Mg2CdFeO4 (P4/mmm)

The starting structure is that of SrFeO2 (P4/mmm), with Sr replaced by Mg and half of the Fe replaced by Cd in one ordered arrangement.

Structure relaxed by PBEsol in the program VASP. Also run on that structure: the hybrid HSE06 (our DFT code) and revTPSS (VASP). Relaxed separately: the machine-learned potential SevenNet-l3i5.

Computing times, on virtual CPUs of a shared Intel Xeon (Granite Rapids) server
Method | k-points | One run
PBEsol (VASP) | 9×9×6 | not given
revTPSS (VASP) | 9×9×6 | not given
HSE06 (our DFT code) | 5×5×3 | 2.6 min on 2 CPUs
SevenNet-l3i5 | n/a | under 1 s on 1 CPU
One run is the wall time to compute the 8-atom cell from scratch, at fixed geometry with those k-points, plus any analysis of its bands, orbitals and charges, which differs between methods.

A machine-learned potential finds that this structure, once disturbed, distorts and gains at least 449 meV per atom. The density of states is a broadened average over interpolated bands, and can be 20% or more from the value at the Fermi level itself. Bulk Mg2CdFeO4 was computed with parallel spins. At its relaxed geometry under PBEsol, the lower of two antiparallel starts ends within 15 meV per magnetic atom, so the true order is left open. The k-mesh alone can make changes of about 3% in the density of states, so its trend here is hardly resolved.

The crystal is tetragonal (P4/mmm). Its primitive cell in POSCAR format:
Mg2CdFeO4
1.0
3.9914 0 0
0 3.9914 0
0 0 5.8379
O Mg Fe Cd
4 2 1 1
Direct
0.5 0 0
0 0.5 0
0.5 0 0.5
0 0.5 0.5
0.5 0.5 0.2489
0.5 0.5 0.7511
0 0 0.5
0 0 0

Property | Method and value
Formation energy (eV/atom) | PBEsol gives −1.283
Spin moment per atom (μB) | PBEsol gives 0.39, HSE06 gives 0.50, revTPSS gives 0.44
Volume per atom (Å³) | PBEsol gives 11.63, SevenNet-l3i5 gives 12.26
Density of states at E_F (states/eV per atom) | PBEsol gives 0.39, revTPSS gives 0.26

It has no band gap in PBEsol, and the states at the Fermi level are mainly Fe d.

At 0 K, SevenNet-l3i5 finds it unstable, with imaginary vibration at the zone centre (down to 294i cm⁻¹).